Relaxed structures: Pd5CdSe

The amount of Pt in Pd5CdSe was varied, by putting it in place of one Pd atom (11-fold site) in cells of 28, 14 and 7 atoms. In each cell the atoms and the lattice relaxed.

Pd5CdSe (P4/mmm), relaxed in r2SCAN (VASP):
{"group": "P4/mmm", "cell": {"a": 4.033, "c": 7.087}, "sites": [["Cd", "1c", 0.5, 0.5, 0], ["Pd", "1a", 0, 0, 0], ["Pd", "4i", 0, 0.5, 0.2837], ["Se", "1b", 0, 0, 0.5]]}

Pt substituting for Pd (11-fold site) in Pd5CdSe (P4/mmm), 5% Pt, relaxed in r2SCAN (VASP):
28
Lattice="8.0849 0 0 0 -8.0414 0 4.0425 -4.0207 -7.0962" pbc="T T T"
Pd 4.042 -12.055 -7.091
Pd 4.042 -8.048 -7.091
Pd 8.085 -8.039 -7.095
Cd 6.057 -6.031 -7.087
Cd 10.113 -6.031 -7.087
Pd 8.085 -4.023 -7.095
Pt 4.042 -10.052 -5.115
Pd 8.085 -10.052 -5.075
Pd 6.068 -8.052 -5.079
Pd 10.102 -8.052 -5.079
Pd 4.042 -6.031 -5.068
Pd 8.085 -6.031 -5.085
Pd 6.068 -4.01 -5.079
Pd 10.102 -4.01 -5.079
Se 4.042 -8.062 -3.551
Se 4.042 -4 -3.551
Se 8.085 -8.038 -3.548
Se 8.085 -4.024 -3.548
Pd 2.022 -8.045 -2.018
Pd 6.063 -8.045 -2.018
Pd 4.042 -6.031 -2.023
Pd 8.085 -6.031 -2.016
Pd 2.022 -4.017 -2.018
Pd 6.063 -4.017 -2.018
Pd 4.042 -2.01 -1.993
Pd 8.085 -2.01 -2.003
Cd 2.037 -6.031 -0.015
Cd 6.048 -6.031 -0.015

Pt substituting for Pd (11-fold site) in Pd5CdSe (P4/mmm), 5% Pt, relaxed in PBE (VASP):
28
Lattice="8.1515 0 0 0 -8.1061 0 4.0758 -4.053 -7.1414" pbc="T T T"
Pd 4.076 -12.151 -7.135
Pd 4.076 -8.114 -7.135
Cd 6.107 -6.08 -7.133
Cd 10.196 -6.08 -7.133
Pt 4.076 -10.133 -5.14
Pd 8.152 -10.133 -5.099
Pd 6.117 -8.117 -5.103
Pd 10.186 -8.117 -5.103
Pd 4.076 -6.08 -5.094
Pd 8.152 -6.08 -5.107
Pd 6.117 -4.042 -5.103
Pd 10.186 -4.042 -5.103
Se 4.076 -8.124 -3.572
Se 8.152 -8.103 -3.571
Se 8.152 -4.056 -3.571
Se 4.076 -4.035 -3.572
Pd 2.038 -8.11 -2.039
Pd 6.114 -8.11 -2.039
Pd 4.076 -6.08 -2.043
Pd 8.152 -6.08 -2.038
Pd 2.038 -4.05 -2.039
Pd 6.114 -4.05 -2.039
Pd 4.076 -2.027 -2.018
Pd 8.152 -2.027 -2.025
Cd 2.054 -6.08 -0.015
Cd 6.098 -6.08 -0.015
Pd 4.076 -4.05 0.001
Pd 4.076 -0.003 0.001

Pt substituting for Pd (11-fold site) in Pd5CdSe (P4/mmm), 10% Pt, relaxed in r2SCAN (VASP):
14
Lattice="-4.0539 4.0037 0 -4.0539 -4.0037 0 4.0539 0 7.1115" pbc="T T T"
Pd -4.054 -3.991 0.006
Pd -4.054 -0.012 0.006
Pt -4.054 -2.002 1.994
Pd -6.081 0 2.022
Pd -2.027 0 2.022
Pd -4.054 2.002 2.026
Se -4.054 -0.016 3.554
Se 0 0.016 3.554
Pd 0 -2.002 5.092
Pd -2.027 0 5.087
Pd 2.027 0 5.087
Pd 0 2.002 5.121
Cd -2.013 2.002 7.106
Cd 2.013 2.002 7.106

Pt substituting for Pd (11-fold site) in Pd5CdSe (P4/mmm), 10% Pt, relaxed in PBE (VASP):
14
Lattice="-4.0877 4.0411 0 -4.0877 -4.0411 0 4.0877 0 7.1453" pbc="T T T"
Pd -4.088 -4.027 0.006
Pd -4.088 -0.014 0.006
Pt -4.088 -2.021 2.012
Pd -6.132 0 2.041
Pd -2.044 0 2.041
Pd -4.088 2.021 2.044
Se -4.088 -0.013 3.571
Se 0 0.013 3.571
Pd 0 -2.021 5.108
Pd -2.044 0 5.102
Pd 2.044 0 5.102
Pd 0 2.021 5.131
Cd -2.029 2.021 7.14
Cd 2.029 2.021 7.14

Pt substituting for Pd (11-fold site) in Pd5CdSe (P4/mmm), 20% Pt, relaxed in r2SCAN (VASP):
7
Lattice="4.0709 0 0 0 3.9847 0 0 0 7.1222" pbc="T T T"
Pd 0 0 0.012
Pd 2.035 0 2.027
Pt 0 1.992 2.007
Se 0 0 3.556
Pd 2.035 0 5.089
Pd 0 1.992 5.127
Cd 2.035 1.992 7.11

Pt substituting for Pd (11-fold site) in Pd5CdSe (P4/mmm), 20% Pt, relaxed in PBE (VASP):
7
Lattice="4.1049 0 0 0 4.0221 0 0 0 7.1567" pbc="T T T"
Pd 0 0 0.013
Pd 2.052 0 2.046
Pt 0 2.011 2.024
Se 0 0 3.575
Pd 2.052 0 5.106
Pd 0 2.011 5.14
Cd 2.052 2.011 7.145
